Relaxed structures: ZrTe5

Biaxial strain was applied to ZrTe5 in the (001) plane. Positive strain is tensile. The atoms and the rest of the lattice relaxed, so that the only stress is the imposed one.

ZrTe5 (Cmcm), -1% biaxial strain in the (001) plane, relaxed in r2SCAN+D3(BJ) (VASP):
{"group": "Cmcm", "cell": {"a": 3.976, "b": 14.598, "c": 13.726}, "sites": [["Te", "4c", 0, 0.1645, 0.25], ["Te", "8f", 0, 0.2898, 0.5649], ["Te", "8f", 0, 0.4328, 0.1495], ["Zr", "4c", 0, 0.183, 0.75]]}

ZrTe5 (Cmcm), -1% biaxial strain in the (001) plane, relaxed in rev-vdW-DF2 (VASP):
{"group": "Cmcm", "cell": {"a": 3.967, "b": 14.464, "c": 13.782}, "sites": [["Te", "4c", 0, 0.1598, 0.25], ["Te", "8f", 0, 0.2926, 0.5649], ["Te", "8f", 0, 0.4307, 0.1483], ["Zr", "4c", 0, 0.1854, 0.75]]}

ZrTe5 (Cmcm), -1% biaxial strain in the (001) plane, relaxed in SCAN+rVV10 (VASP):
{"group": "Cmcm", "cell": {"a": 3.978, "b": 14.673, "c": 13.595}, "sites": [["Te", "4c", 0, 0.1666, 0.25], ["Te", "8f", 0, 0.2897, 0.5661], ["Te", "8f", 0, 0.4327, 0.1479], ["Zr", "4c", 0, 0.1812, 0.75]]}

ZrTe5 (Cmcm), -2% biaxial strain in the (001) plane, relaxed in r2SCAN+D3(BJ) (VASP):
{"group": "Cmcm", "cell": {"a": 3.936, "b": 14.451, "c": 13.809}, "sites": [["Te", "4c", 0, 0.1615, 0.25], ["Te", "8f", 0, 0.2915, 0.5646], ["Te", "8f", 0, 0.4325, 0.1499], ["Zr", "4c", 0, 0.1848, 0.75]]}

ZrTe5 (Cmcm), -2% biaxial strain in the (001) plane, relaxed in rev-vdW-DF2 (VASP):
{"group": "Cmcm", "cell": {"a": 3.927, "b": 14.318, "c": 13.868}, "sites": [["Te", "4c", 0, 0.1565, 0.25], ["Te", "8f", 0, 0.2945, 0.5645], ["Te", "8f", 0, 0.43, 0.1489], ["Zr", "4c", 0, 0.1877, 0.75]]}

ZrTe5 (Cmcm), -2% biaxial strain in the (001) plane, relaxed in SCAN+rVV10 (VASP):
{"group": "Cmcm", "cell": {"a": 3.938, "b": 14.525, "c": 13.654}, "sites": [["Te", "4c", 0, 0.1635, 0.25], ["Te", "8f", 0, 0.291, 0.5657], ["Te", "8f", 0, 0.4327, 0.1482], ["Zr", "4c", 0, 0.1828, 0.75]]}

ZrTe5 (Cmcm), -3% biaxial strain in the (001) plane, relaxed in r2SCAN+D3(BJ) (VASP):
{"group": "Cmcm", "cell": {"a": 3.896, "b": 14.303, "c": 13.875}, "sites": [["Te", "4c", 0, 0.1584, 0.25], ["Te", "8f", 0, 0.293, 0.5641], ["Te", "8f", 0, 0.4323, 0.1504], ["Zr", "4c", 0, 0.1867, 0.75]]}

ZrTe5 (Cmcm), -3% biaxial strain in the (001) plane, relaxed in rev-vdW-DF2 (VASP):
{"group": "Cmcm", "cell": {"a": 3.887, "b": 14.171, "c": 13.923}, "sites": [["Te", "4c", 0, 0.1536, 0.25], ["Te", "8f", 0, 0.2958, 0.5641], ["Te", "8f", 0, 0.4301, 0.1492], ["Zr", "4c", 0, 0.1892, 0.75]]}

ZrTe5 (Cmcm), -3% biaxial strain in the (001) plane, relaxed in SCAN+rVV10 (VASP):
{"group": "Cmcm", "cell": {"a": 3.898, "b": 14.377, "c": 13.733}, "sites": [["Te", "4c", 0, 0.1605, 0.25], ["Te", "8f", 0, 0.2927, 0.5653], ["Te", "8f", 0, 0.4324, 0.1486], ["Zr", "4c", 0, 0.1845, 0.75]]}

ZrTe5 (Cmcm), -3% biaxial strain in the (001) plane, other dimensions held, relaxed in r2SCAN+D3(BJ) (VASP):
{"group": "Cmcm", "cell": {"a": 3.896, "b": 14.303, "c": 13.675}, "sites": [["Te", "4c", 0, 0.1593, 0.25], ["Te", "8f", 0, 0.2929, 0.5645], ["Te", "8f", 0, 0.4336, 0.1486], ["Zr", "4c", 0, 0.1847, 0.75]]}

ZrTe5 (Cmcm), -3% biaxial strain in the (001) plane, other dimensions held, relaxed in rev-vdW-DF2 (VASP):
{"group": "Cmcm", "cell": {"a": 3.887, "b": 14.171, "c": 13.719}, "sites": [["Te", "4c", 0, 0.1549, 0.25], ["Te", "8f", 0, 0.2955, 0.5645], ["Te", "8f", 0, 0.4319, 0.1473], ["Zr", "4c", 0, 0.1868, 0.75]]}

ZrTe5 (Cmcm), -3% biaxial strain in the (001) plane, other dimensions held, relaxed in SCAN+rVV10 (VASP):
{"group": "Cmcm", "cell": {"a": 3.898, "b": 14.377, "c": 13.554}, "sites": [["Te", "4c", 0, 0.1612, 0.25], ["Te", "8f", 0, 0.2927, 0.5655], ["Te", "8f", 0, 0.4334, 0.1472], ["Zr", "4c", 0, 0.1832, 0.75]]}
